Relaxed structures: In4AlAs5

In In4AlAs5, every As atom was replaced by P or Sb. Each began in the structure of In4AlAs5, and the atoms and the lattice relaxed within its symmetry.

In4AlP5 (Cm), held on the lattice of In4AlAs5, relaxed in PBEsol (VASP):
{"group": "Cm", "cell": {"a": 14.073, "b": 4.25, "c": 10.396, "beta": 119.53}, "sites": [["Al", "2a", 0.4001, 0, 0.3515], ["In", "2a", 0.1031, 0.5, 0.1527], ["In", "2a", 0.1957, 0, 0.5462], ["In", "2a", 0.3032, 0.5, 0.958], ["In", "2a", 0.4979, 0.5, 0.742], ["P", "2a", 0.0023, 0, 0.9979], ["P", "2a", 0.0887, 0.5, 0.3965], ["P", "2a", 0.2021, 0, 0.803], ["P", "2a", 0.3105, 0.5, 0.2176], ["P", "2a", 0.3963, 0, 0.5847]]}
